Relaxed structures: CrRh2Sn

In CrRh2Sn, one Rh atom in 16 was replaced by Ru or Pt. All runs used one cell of 32 atoms, in which the atoms and the lattice relaxed.

CrRh2Sn (P4/mmm), spin-polarized, relaxed in PBEsol:
{"group": "P4/mmm", "cell": {"a": 4.101, "c": 3.559}, "sites": [["Cr", "1a", 0, 0, 0], ["Rh", "2e", 0, 0.5, 0.5], ["Sn", "1c", 0.5, 0.5, 0]]}

Ru substituting for Rh in CrRh2Sn (P4/mmm), 1 in 16, spin-polarized, relaxed in PBEsol:
{"group": "Immm", "cell": {"a": 8.207, "b": 8.229, "c": 14.166}, "sites": [["Cr", "8m", 0.2474, 0.5, 0.3773], ["Cr", "8m", 0.2494, 0.5, 0.1252], ["Rh", "2a", 0, 0, 0], ["Rh", "2c", 0, 0, 0.5], ["Rh", "2d", 0, 0.5, 0], ["Rh", "4i", 0, 0, 0.2491], ["Rh", "4j", 0, 0.5, 0.251], ["Rh", "8k", 0.25, 0.25, 0.25], ["Rh", "8n", 0.2499, 0.249, 0.5], ["Ru", "2b", 0, 0.5, 0.5], ["Sn", "8l", 0, 0.2484, 0.3748], ["Sn", "8l", 0, 0.2503, 0.125]]}

Ru substituting for Rh in CrRh2Sn (P4/mmm), 1 in 16, spin-polarized, relaxed in r2SCAN:
{"group": "Immm", "cell": {"a": 8.352, "b": 8.352, "c": 14.051}, "sites": [["Cr", "8l", 0, 0.2507, 0.375], ["Cr", "8l", 0, 0.2515, 0.1236], ["Rh", "2a", 0, 0, 0], ["Rh", "2b", 0, 0.5, 0.5], ["Rh", "2c", 0, 0, 0.5], ["Rh", "4i", 0, 0, 0.2495], ["Rh", "4j", 0, 0.5, 0.2485], ["Rh", "8k", 0.25, 0.25, 0.25], ["Rh", "8n", 0.2495, 0.2498, 0.5], ["Ru", "2d", 0, 0.5, 0], ["Sn", "8m", 0.2487, 0, 0.375], ["Sn", "8m", 0.2495, 0.5, 0.375]]}

Pt substituting for Rh in CrRh2Sn (P4/mmm), 1 in 16, spin-polarized, relaxed in PBEsol:
{"group": "Immm", "cell": {"a": 8.168, "b": 8.203, "c": 14.356}, "sites": [["Cr", "8m", 0.2496, 0.5, 0.3739], ["Cr", "8m", 0.25, 0, 0.375], ["Pt", "2a", 0, 0, 0], ["Rh", "2b", 0, 0.5, 0.5], ["Rh", "2c", 0, 0, 0.5], ["Rh", "2d", 0, 0.5, 0], ["Rh", "4i", 0, 0, 0.2509], ["Rh", "4j", 0, 0.5, 0.2517], ["Rh", "8k", 0.25, 0.25, 0.25], ["Rh", "8n", 0.2492, 0.2493, 0], ["Sn", "8l", 0, 0.2499, 0.3755], ["Sn", "8l", 0, 0.2528, 0.1266]]}

Pt substituting for Rh in CrRh2Sn (P4/mmm), 1 in 16, spin-polarized, relaxed in r2SCAN:
{"group": "Immm", "cell": {"a": 8.297, "b": 8.323, "c": 14.275}, "sites": [["Cr", "8m", 0.2494, 0.5, 0.3742], ["Cr", "8m", 0.25, 0, 0.375], ["Pt", "2a", 0, 0, 0], ["Rh", "2b", 0, 0.5, 0.5], ["Rh", "2c", 0, 0, 0.5], ["Rh", "2d", 0, 0.5, 0], ["Rh", "4i", 0, 0, 0.2511], ["Rh", "4j", 0, 0.5, 0.2514], ["Rh", "8k", 0.25, 0.25, 0.25], ["Rh", "8n", 0.2494, 0.2494, 0], ["Sn", "8l", 0, 0.25, 0.3754], ["Sn", "8l", 0, 0.2526, 0.1266]]}
